Relaxed structures: W2SeTe3

Sheets with different numbers of (001) layers were taken from layered W2SeTe3, stacked as in the bulk. Indices refer to the conventional cell of the ordered crystal (Pm). Each sheet stands free in vacuum, and its atoms and in-plane lattice relaxed.

W2SeTe3 (Pm), relaxed in optB88-vdW (CP2K):
{"group": "Pm", "cell": {"a": 6.257, "b": 3.508, "c": 14.457, "beta": 91.49}, "sites": [["Se", "1a", 0.2837, 0, 0.8713], ["Se", "1b", 0.3756, 0.5, 0.6019], ["Te", "1a", 0.2079, 0, 0.4062], ["Te", "1a", 0.6412, 0, 0.1058], ["Te", "1a", 0.8842, 0, 0.6598], ["Te", "1b", 0.1377, 0.5, 0.1503], ["Te", "1b", 0.6986, 0.5, 0.3673], ["Te", "1b", 0.777, 0.5, 0.8966], ["W", "1a", 0.0337, 0, 0.0099], ["W", "1a", 0.6062, 0, 0.5073], ["W", "1b", 0.3828, 0.5, 0.9943], ["W", "1b", 0.9714, 0.5, 0.5199]]}

A sheet of W2SeTe3 (Pm), 1 layer, relaxed in PBE+D3(BJ) (GPAW):
6
Lattice="3.4029 0 0 0 6.1117 0 0 0 17.1665" pbc="T T F"
Te 0 5.439 6.478
Se 1.701 2.354 7.299
W 1.701 6.07 8.489
W 0 3.807 8.673
Te 0 1.444 10.147
Te 1.701 4.46 10.673

A sheet of W2SeTe3 (Pm), 1 layer, relaxed in optB88-vdW (CP2K):
6
Lattice="3.4974 0 0 0 6.1878 0 0 0 17.1665" pbc="T T F"
Te 0 5.53 6.45
Se 1.749 2.404 7.304
W 1.749 6.126 8.484
W 0 3.869 8.673
Te 0 1.441 10.15
Te 1.749 4.496 10.699

A sheet of W2SeTe3 (Pm), 2 layers, relaxed in PBE+D3(BJ) (GPAW):
12
Lattice="3.4002 0 0 0 6.1677 0 0 0 23.9382" pbc="T T F"
Te 0 5.475 6.467
Se 1.7 2.362 7.287
W 1.7 6.112 8.475
W 0 3.831 8.654
Te 0 1.45 10.103
Te 1.7 4.488 10.654
Te 1.7 0.951 13.453
Te 0 4.068 14.081
W 0 0.315 15.457
W 1.7 2.518 15.675
Te 1.7 4.949 17.104
Se 0 1.912 17.446

A sheet of W2SeTe3 (Pm), 2 layers, relaxed in optB88-vdW (CP2K):
12
Lattice="3.4977 0 0 0 6.2504 0 0 0 23.9382" pbc="T T F"
Te 0 5.533 6.232
Se 1.749 2.377 7.084
W 1.749 6.133 8.262
W 0 3.856 8.446
Te 0 1.406 9.909
Te 1.749 4.489 10.472
Te 1.749 0.983 13.632
Te 0 4.148 14.277
W 0 0.381 15.664
W 1.749 2.575 15.889
Te 1.749 5.075 17.33
Se 0 1.99 17.66

A sheet of W2SeTe3 (Pm), 3 layers, relaxed in PBE+D3(BJ) (GPAW):
18
Lattice="3.4099 0 0 0 6.1508 0 0 0 30.7476" pbc="T T F"
Te 0 5.449 6.455
Se 1.705 2.345 7.274
W 1.705 6.083 8.46
W 0 3.809 8.642
Te 0 1.431 10.09
Te 1.705 4.461 10.64
Te 1.705 0.944 13.434
Te 0 4.047 14.061
W 0 0.312 15.437
W 1.705 2.503 15.658
Te 1.705 4.928 17.039
Se 0 1.912 17.433
Te 0 5.656 20.116
Se 1.705 2.544 20.92
W 1.705 0.139 22.113
W 0 4.005 22.286
Te 0 1.628 23.763
Te 1.705 4.659 24.281

A sheet of W2SeTe3 (Pm), 3 layers, relaxed in optB88-vdW (CP2K):
18
Lattice="3.5045 0 0 0 6.233 0 0 0 30.7476" pbc="T T F"
Te 0 5.49 5.994
Se 1.752 2.344 6.847
W 1.752 6.087 8.023
W 0 3.818 8.21
Te 0 1.372 9.671
Te 1.752 4.447 10.236
Te 1.752 1.001 13.393
Te 0 4.154 14.035
W 0 0.404 15.424
W 1.752 2.586 15.652
Te 1.752 5.081 17.065
Se 0 2.011 17.431
Te 0 5.744 20.523
Se 1.752 2.592 21.363
W 1.752 0.106 22.548
W 0 4.065 22.73
Te 0 1.621 24.206
Te 1.752 4.695 24.752
